Tetragonal In2CS from first principles

In2CS was modelled from Al2CS (P-4m2) by replacing Al by In.

We optimised the atoms and lattice with plane-wave r2SCAN in VASP, keeping the symmetry. We then ran the hybrid HSE06 (VASP) on the result.

Computing times, on virtual CPUs of a shared AMD EPYC server
Method | k-points | One run
r2SCAN (VASP) | 7×7×5 | not given
SCAN (GPAW) | 7×7×5 | 2.1 min on 2 CPUs
TASK (VASP) | 7×7×5 | not given
HSE06 (VASP) | 4×4×3 | not given
PBE0 (PySCF) | 4×4×3 | not given
One run is the wall time to compute the 4-atom cell from scratch, at fixed geometry with those k-points, plus any analysis of its bands, orbitals and charges, which differs between methods.

The formation energy's elemental references include diamond-cubic C and the S8 molecule. For the thermal conductivity, force constants were fitted to randomly displaced supercells, with k-meshes of their own, for the phonons' Boltzmann equation with three-phonon, four-phonon and isotope scattering. The crystal is perfect, ordered and at its 0 K volume, and conduction and scattering by electrons are left out. With r2SCAN or PBEsol, half of about 90 measured crystals came within a fifth and nine in ten within a factor of 2, not counting the softest and most anharmonic, for which no value is given. Where no program gave Born charges under r2SCAN, PBEsol's were used, which in eleven tests changed a value by up to 4%. A learned potential lacks long-range dipole forces, and is typically 10 to 25% from DFT.

data_In2CS
_symmetry_space_group_name_H-M 'P-4m2'
_symmetry_Int_Tables_number 115
_cell_length_a 3.83
_cell_length_b 3.83
_cell_length_c 5.664
_cell_angle_alpha 90
_cell_angle_beta 90
_cell_angle_gamma 90
loop_
_atom_site_label
_atom_site_fract_x
_atom_site_fract_y
_atom_site_fract_z
C1 0 0 0
In1 0 0.5 0.1927
S1 0.5 0.5 0.5

Property | r2SCAN | HSE06
Band gap (eV) | 0.71 | 1.20
Formation energy (eV/atom) | 0.029 | n/a
Volume per atom (Å³) | 20.78 | n/a
Mean lattice thermal conductivity at 300 K (W/(m K)) | 30.0 | n/a

In r2SCAN the gap is direct; the valence edge is mainly S p and C p; the conduction edge is mainly In s and C s. PBE0 typically makes a semiconductor's gap 0.5 eV too wide. The hybrid PBE0 in the program PySCF disagrees on the band gap, giving 1.78 eV. PBEsol in the program VASP disagrees on the formation energy, giving 0.197 eV/atom.

At 0 K, r2SCAN finds no imaginary vibration at the zone centre. In r2SCAN it is unstable against its elements.